Relaxed structures: Al7N2P3As2

A uniaxial stress strained Al7N2P3As2 along [001]. Positive strain is tensile. Indices refer to the conventional cell of the ordered crystal (Imm2). On the tetragonal axes of the simpler crystal in which P and As aren't told apart, [001] is of the type <001>. The atoms and the rest of the lattice relaxed, so that the only stress is the imposed one.

Al7N2P3As2 (Imm2), +1% uniaxial strain along [001], relaxed in PBEsol (VASP):
{"group": "Imm2", "cell": {"a": 3.703, "b": 3.705, "c": 35.856}, "sites": [["Al", "2a", 0, 0, 0.1529], ["Al", "2a", 0, 0, 0.2779], ["Al", "2a", 0, 0, 0.4085], ["Al", "2a", 0, 0, 0.5731], ["Al", "2a", 0, 0, 0.732], ["Al", "2a", 0, 0, 0.8623], ["Al", "2a", 0, 0, 0.9932], ["As", "2b", 0, 0.5, 0.8201], ["As", "2b", 0, 0.5, 0.9511], ["N", "2b", 0, 0.5, 0.2546], ["N", "2b", 0, 0.5, 0.3857], ["P", "2b", 0, 0.5, 0.113], ["P", "2b", 0, 0.5, 0.5332], ["P", "2b", 0, 0.5, 0.6924]]}

Al7N2P3As2 (Imm2), +2% uniaxial strain along [001], relaxed in PBEsol (VASP):
{"group": "Imm2", "cell": {"a": 3.691, "b": 3.693, "c": 36.211}, "sites": [["Al", "2b", 0, 0.5, 0.1527], ["Al", "2b", 0, 0.5, 0.2781], ["Al", "2b", 0, 0.5, 0.409], ["Al", "2b", 0, 0.5, 0.5731], ["Al", "2b", 0, 0.5, 0.7315], ["Al", "2b", 0, 0.5, 0.8622], ["Al", "2b", 0, 0.5, 0.9934], ["As", "2a", 0, 0, 0.8202], ["As", "2a", 0, 0, 0.9514], ["N", "2a", 0, 0, 0.2544], ["N", "2a", 0, 0, 0.3858], ["P", "2a", 0, 0, 0.1129], ["P", "2a", 0, 0, 0.5332], ["P", "2a", 0, 0, 0.6921]]}

Al7N2P3As2 (Imm2), +3% uniaxial strain along [001], relaxed in PBEsol (VASP):
{"group": "Imm2", "cell": {"a": 3.679, "b": 3.681, "c": 36.566}, "sites": [["Al", "2a", 0, 0, 0.1524], ["Al", "2a", 0, 0, 0.2783], ["Al", "2a", 0, 0, 0.4095], ["Al", "2a", 0, 0, 0.573], ["Al", "2a", 0, 0, 0.7311], ["Al", "2a", 0, 0, 0.8621], ["Al", "2a", 0, 0, 0.9936], ["As", "2b", 0, 0.5, 0.8202], ["As", "2b", 0, 0.5, 0.9517], ["N", "2b", 0, 0.5, 0.2543], ["N", "2b", 0, 0.5, 0.386], ["P", "2b", 0, 0.5, 0.1127], ["P", "2b", 0, 0.5, 0.5333], ["P", "2b", 0, 0.5, 0.6917]]}

Al7N2P3As2 (Imm2), +3% uniaxial strain along [001], other dimensions held, relaxed in PBEsol (VASP):
{"group": "Imm2", "cell": {"a": 3.714, "b": 3.717, "c": 36.566}, "sites": [["Al", "2a", 0, 0, 0.1525], ["Al", "2a", 0, 0, 0.2783], ["Al", "2a", 0, 0, 0.4095], ["Al", "2a", 0, 0, 0.5731], ["Al", "2a", 0, 0, 0.7311], ["Al", "2a", 0, 0, 0.862], ["Al", "2a", 0, 0, 0.9936], ["As", "2b", 0, 0.5, 0.8202], ["As", "2b", 0, 0.5, 0.9517], ["N", "2b", 0, 0.5, 0.2543], ["N", "2b", 0, 0.5, 0.386], ["P", "2b", 0, 0.5, 0.1128], ["P", "2b", 0, 0.5, 0.5333], ["P", "2b", 0, 0.5, 0.6918]]}
